Relaxed structures: ZnTe

The amount of V in ZnTe was varied, by putting it in place of one Zn atom in cells of 32, 16 and 8 atoms. In each cell the atoms and the lattice relaxed.

ZnTe (F-43m), relaxed in SOGGA11 (VASP):
{"group": "F-43m", "cell": {"a": 6.265}, "sites": [["Te", "4a", 0, 0, 0], ["Zn", "4c", 0.25, 0.25, 0.25]]}

V substituting for Zn in ZnTe (F-43m), 6.25% V, spin-polarized, relaxed in r2SCAN (our DFT code):
{"group": "I-43m", "cell": {"a": 12.255}, "sites": [["Te", "8c", 0.1275, 0.1275, 0.1275], ["Te", "24g", 0.1244, 0.1244, 0.6253], ["V", "2a", 0, 0, 0], ["Zn", "6b", 0, 0, 0.5], ["Zn", "24g", 0.0002, 0.2512, 0.2512]]}

V substituting for Zn in ZnTe (F-43m), 6.25% V, spin-polarized, relaxed in PBEsol (our DFT code):
{"group": "I-43m", "cell": {"a": 12.151}, "sites": [["Te", "8c", 0.1263, 0.1263, 0.8737], ["Te", "24g", 0.1245, 0.1245, 0.3747], ["V", "2a", 0, 0, 0], ["Zn", "6b", 0, 0, 0.5], ["Zn", "24g", 0.0002, 0.2509, 0.7491]]}

V substituting for Zn in ZnTe (F-43m), 12.5% V, spin-polarized, relaxed in r2SCAN (our DFT code):
{"group": "F-43m", "cell": {"a": 12.277}, "sites": [["Te", "16e", 0.125, 0.125, 0.875], ["Te", "16e", 0.1262, 0.1262, 0.3738], ["V", "4b", 0, 0, 0.5], ["Zn", "4a", 0, 0, 0], ["Zn", "24g", 0.0004, 0.25, 0.75]]}

V substituting for Zn in ZnTe (F-43m), 12.5% V, spin-polarized, relaxed in PBEsol (our DFT code):
{"group": "F-43m", "cell": {"a": 12.164}, "sites": [["Te", "16e", 0.125, 0.125, 0.875], ["Te", "16e", 0.1253, 0.1253, 0.3747], ["V", "4b", 0, 0, 0.5], ["Zn", "4a", 0, 0, 0], ["Zn", "24g", 0.0005, 0.25, 0.75]]}

V substituting for Zn in ZnTe (F-43m), 25% V, spin-polarized, relaxed in r2SCAN (our DFT code):
{"group": "P-43m", "cell": {"a": 6.162}, "sites": [["Te", "4e", 0.2525, 0.2525, 0.2525], ["V", "1a", 0, 0, 0], ["Zn", "3c", 0, 0.5, 0.5]]}

V substituting for Zn in ZnTe (F-43m), 25% V, spin-polarized, relaxed in PBEsol (our DFT code):
{"group": "P-43m", "cell": {"a": 6.096}, "sites": [["Te", "4e", 0.2508, 0.2508, 0.2508], ["V", "1a", 0, 0, 0], ["Zn", "3c", 0, 0.5, 0.5]]}

V substituting for Zn in ZnTe (F-43m), 25% V, spin-polarized, relaxed in SOGGA11 (VASP):
{"group": "P-43m", "cell": {"a": 6.185}, "sites": [["Te", "4e", 0.2526, 0.2526, 0.2526], ["V", "1a", 0, 0, 0], ["Zn", "3c", 0, 0.5, 0.5]]}
